OsPt6Ni (P4/mmm)

This crystal was modelled from RuIr6Ni (P4/mmm) by replacing Ir by Pt, then replacing Ru by Os.

PBEsol: plane-wave DFT (VASP), gave the structure
HSE06: hybrid DFT (our DFT code), at the PBEsol geometry

Computing times, on virtual CPUs of a shared Intel Xeon server
Method | k-points | One run
PBEsol (VASP) | 10×10×5 | not given
MS0 (VASP) | 10×10×5 | not given
HISS (our DFT code) | 8×8×4 | 2.8 min on 8 CPUs
HSE06 (our DFT code) | 8×8×4 | 2.5 min on 8 CPUs
PBEsol+DMFT (w2dynamics) | 10×10×6 | not given
One run is the wall time to compute the 8-atom cell from scratch, at fixed geometry with those k-points, plus any analysis of its bands, orbitals and charges, which differs between methods. DMFT's k-points and times are for primitive cells, which can have fewer atoms, and one run covers its bands and all the iterations of its loop.

The anisotropy is the energy with the spins across an axis, as a mean over such directions, less that with them along it. Here that axis is the crystal's main axis of symmetry. It is the spin-orbit part alone, with no dipolar or shape energy, for a perfectly ordered crystal at 0 K, from the magnetic force theorem on a finer k-mesh than the one listed (in the first method, 17×17×9). In tests on 17 metals, PBEsol gave the measured sign for 16, but came within a factor of two for only 10. HSE06 tends to make a metal's bands too wide and its moments too large, so a GGA is often nearer to measurement. The spins were started parallel, and another order may lie lower.

{"space_group": "P4/mmm (No. 123)", "abc_angstrom": [3.867, 3.867, 7.668], "angles": [90, 90, 90], "sites": [["Ni", "1a", 0, 0, 0], ["Os", "1b", 0, 0, 0.5], ["Pt", "1c", 0.5, 0.5, 0], ["Pt", "1d", 0.5, 0.5, 0.5], ["Pt", "4i", 0, 0.5, 0.2486]]}

At 0 K, PBEsol in our DFT code finds no imaginary vibration at the zone centre. In PBEsol it is unstable against its elements.

Formation energy (eV/atom): PBEsol gives 0.030
Spin moment per atom (μB): PBEsol gives 0.07, HSE06 gives 0.41
Volume per atom (Å³): PBEsol gives 14.33
Magnetocrystalline anisotropy (positive for an easy axis), in meV/atom: PBEsol gives 0.028

It has no band gap in PBEsol, and the states at the Fermi level are mainly Pt d. It has none in HISS or HSE06 either. The hybrid HISS in our DFT code disagrees on the spin moment per atom, giving 0.78 μB. r2SCAN in our DFT code has no result, as its electronic state failed the program's own checks. Dynamical mean-field theory (PBEsol+DMFT in w2dynamics; U = 8.5 eV and J = 0.93 eV on Ni d) describes the paramagnet at 600 K. Such results depend on U and J. The paramagnet is a Fermi liquid. It has a mass enhancement of 1.4 and no large unscreened d moment.